Relaxed structures: MgCd2Zn2HgO6

In MgCd2Zn2HgO6, every Zn atom was replaced by Ca or Cu. Each began in the structure of MgCd2Zn2HgO6, and the atoms and the lattice relaxed within its symmetry.

MgCd2Zn2HgO6 (Cm), relaxed in PBEsol (VASP):
{"group": "Cm", "cell": {"a": 12.38, "b": 3.383, "c": 8.266, "beta": 103.06}, "sites": [["Cd", "2a", 0.0596, 0.5, 0.1157], ["Cd", "2a", 0.3827, 0.5, 0.7594], ["Hg", "2a", 0.2808, 0, 0.0809], ["Mg", "2a", 0.1077, 0.5, 0.7054], ["O", "2a", 0.0249, 0, 0.6387], ["O", "2a", 0.0734, 0, 0.2876], ["O", "2a", 0.1738, 0.5, 0.9465], ["O", "2a", 0.2255, 0.5, 0.5753], ["O", "2a", 0.3565, 0, 0.3522], ["O", "2a", 0.4084, 0, 0.9255], ["Zn", "2a", 0.2185, 0, 0.449], ["Zn", "2a", 0.4489, 0.5, 0.403]]}
